Computed properties of Na2TaNbO6 (Pmm2)

This crystal was derived from K2TaNbO6 (Pmm2; itself made from KNbO3 by substitution) by replacing K by Na, then relaxing it anew from a structure of space group Pmm2.

Method
PBEsol: plane-wave DFT (Quantum ESPRESSO), gave the structure
HSE06@PBE: hybrid DFT (GPAW), at the PBEsol geometry
MACE-MPA-0: machine-learned potential, relaxed for itself

Computing times, on virtual CPUs of a shared server
Method | k-points | One run
PBEsol (Quantum ESPRESSO) | 6×3×6 | 3.1 min on 4 CPUs
HSE06@PBE (GPAW) | 4×2×3 | not given
MACE-MPA-0 | n/a | under 1 s on 1 CPU
One run is the wall time to compute the 10-atom cell from scratch, at fixed geometry with those k-points, plus any analysis of its bands, orbitals and charges, which differs between methods.

A machine-learned potential finds that this structure, once disturbed, distorts and gains at least 15 meV per atom.

Properties
Property | PBEsol | HSE06@PBE | MACE-MPA-0
Band gap (eV) | 1.99 | 3.87 | n/a
Formation energy (eV/atom) | −2.629 | n/a | −2.683
Volume per atom (Å³) | 12.26 | n/a | 12.90

In PBEsol the gap is indirect; the valence edge is mainly O p; the conduction edge is mainly Nb d and Ta d. Local-orbital PBEsol in the program CP2K has no result, as it failed a test of convergence.

Stability
At 0 K, MACE-MPA-0 finds a vibration that is very soft or unstable.

Structure
data_Na2TaNbO6
_symmetry_space_group_name_H-M 'Pmm2'
_symmetry_Int_Tables_number 25
_cell_length_a 3.923
_cell_length_b 7.847
_cell_length_c 3.984
_cell_angle_alpha 90
_cell_angle_beta 90
_cell_angle_gamma 90
loop_
_atom_site_label
_atom_site_fract_x
_atom_site_fract_y
_atom_site_fract_z
O1 0.5 0 0.9596
O2 0 0.2501 0.9622
O3 0 0 0.4723
O4 0.5 0.5 0.9644
O5 0 0.5 0.4742
Na1 0.5 0.2495 0.534
Nb1 0 0 0.0068
Ta1 0 0.5 0.9998

Ta has 6 O at 1.89 to 2.09 Å; Nb has 6 O at 1.85 to 2.13 Å.